Relaxed structures: VIr

In VIr, every Ir atom was replaced by Cu, Rh or Au. Each began in the structure of VIr, and the atoms and the lattice relaxed within its symmetry.

VIr (Cmmm), relaxed in AM05 (VASP):
{"group": "Cmmm", "cell": {"a": 5.764, "b": 6.662, "c": 2.775}, "sites": [["Ir", "4j", 0, 0.2847, 0.5], ["V", "4g", 0.2041, 0, 0]]}

VCu (Cmmm), unstable to distortion according to a learned potential, relaxed in AM05 (VASP):
{"group": "Cmmm", "cell": {"a": 6.242, "b": 6.306, "c": 2.496}, "sites": [["Cu", "4j", 0, 0.3039, 0.5], ["V", "4g", 0.1971, 0, 0]]}

VCu (Cmmm), unstable to distortion according to a learned potential, relaxed in r2SCAN+SOC (our DFT code):
{"group": "Cmmm", "cell": {"a": 6.212, "b": 6.348, "c": 2.531}, "sites": [["Cu", "4j", 0, 0.3039, 0.5], ["V", "4g", 0.1965, 0, 0]]}

VRh (Cmmm), relaxed in AM05 (VASP):
{"group": "Cmmm", "cell": {"a": 5.771, "b": 6.602, "c": 2.75}, "sites": [["Rh", "4j", 0, 0.2863, 0.5], ["V", "4g", 0.2042, 0, 0]]}

VAu (Cmmm), unstable to distortion according to a learned potential, relaxed in PBEsol (our DFT code):
{"group": "Cmmm", "cell": {"a": 6.24, "b": 7.081, "c": 2.714}, "sites": [["Au", "4j", 0, 0.2993, 0.5], ["V", "4g", 0.1859, 0, 0]]}

VAu (Cmmm), unstable to distortion according to a learned potential, relaxed in AM05 (VASP):
{"group": "Cmmm", "cell": {"a": 6.245, "b": 7.058, "c": 2.709}, "sites": [["Au", "4j", 0, 0.2994, 0.5], ["V", "4g", 0.1862, 0, 0]]}

VAu (Cmmm), unstable to distortion according to a learned potential, relaxed in r2SCAN+SOC (our DFT code):
{"group": "Cmmm", "cell": {"a": 6.288, "b": 7.103, "c": 2.727}, "sites": [["Au", "4j", 0, 0.2995, 0.5], ["V", "4g", 0.1856, 0, 0]]}

VAu (Cmmm), unstable to distortion according to a learned potential, relaxed in LDA (SIESTA):
{"group": "Cmmm", "cell": {"a": 6.042, "b": 7.057, "c": 2.753}, "sites": [["Au", "4j", 0, 0.2975, 0.5], ["V", "4g", 0.1867, 0, 0]]}

VCu (Cmmm), held on the lattice of VIr, relaxed in AM05 (VASP):
{"group": "Cmmm", "cell": {"a": 5.764, "b": 6.662, "c": 2.775}, "sites": [["Cu", "4j", 0, 0.2963, 0.5], ["V", "4g", 0.1977, 0, 0]]}

VCu (Cmmm), held on the lattice of VIr, relaxed in r2SCAN+SOC (our DFT code):
{"group": "Cmmm", "cell": {"a": 5.743, "b": 6.728, "c": 2.809}, "sites": [["Cu", "4j", 0, 0.2956, 0.5], ["V", "4g", 0.1982, 0, 0]]}
